Crystal record: Sc2ZrO5 (Cmcm)

This crystal was built from Al2TiO5 (Cmcm) by replacing Ti by Zr, then replacing Al by Sc.

The geometry is from r2SCAN (our DFT code, 500 eV cutoff) under symmetry constraints. Single-point runs followed with the hybrid HSE06 (VASP). Values from PBEsol (our DFT code) and the machine-learned potential MACE-MPA-0 follow a separate relaxation.

Computing times, on virtual CPUs of a shared Intel Xeon (Granite Rapids) server
Method | k-points | One run
r2SCAN (our DFT code) | 7×7×2 | 2 min on 1 CPU
r2SCAN (VASP) | 7×7×2 | not given
PBEsol (our DFT code) | 7×7×2 | 1.8 min on 1 CPU
r2SCAN+D3(BJ)-ATM (our DFT code) | 7×7×2 | 80 s on 1 CPU
HSE06 (VASP) | 4×4×1 | not given
MACE-MPA-0 | n/a | under 1 s on 1 CPU
One run is the wall time to compute the 16-atom cell from scratch, at fixed geometry with those k-points, plus any analysis of its bands, orbitals and charges, which differs between methods.

data_Sc2ZrO5
_symmetry_space_group_name_H-M 'Cmcm'
_symmetry_Int_Tables_number 63
_cell_length_a 3.937
_cell_length_b 10.427
_cell_length_c 10.536
_cell_angle_alpha 90
_cell_angle_beta 90
_cell_angle_gamma 90
loop_
_atom_site_label
_atom_site_fract_x
_atom_site_fract_y
_atom_site_fract_z
O1 0 0.1987 0.0762
O2 0 0.4536 0.1161
O3 0 0.7432 0.25
Sc1 0 0.6385 0.0593
Zr1 0 0.3141 0.25

Zr has 6 O at 2.03 to 2.19 Å; Sc has 6 O at 2.02 to 2.29 Å.

At 0 K, MACE-MPA-0 finds no imaginary vibration in a supercell of 64 atoms.

Property | Method and value
Band gap (eV) | r2SCAN gives 5.03, HSE06 gives 6.22, PBEsol gives 4.48
Formation energy (eV/atom) | r2SCAN gives −3.805, PBEsol gives −3.580, MACE-MPA-0 gives −3.644
Volume per atom (Å³) | r2SCAN gives 13.52, PBEsol gives 13.34, MACE-MPA-0 gives 13.96
Bulk modulus (GPa) | MACE-MPA-0 gives 155
Harmonic-mean hole mass (m_e) | r2SCAN gives 1.64, PBEsol gives 1.58

In r2SCAN the gap is indirect; the valence edge is mainly O p; the conduction edge is mainly Zr d and Sc d.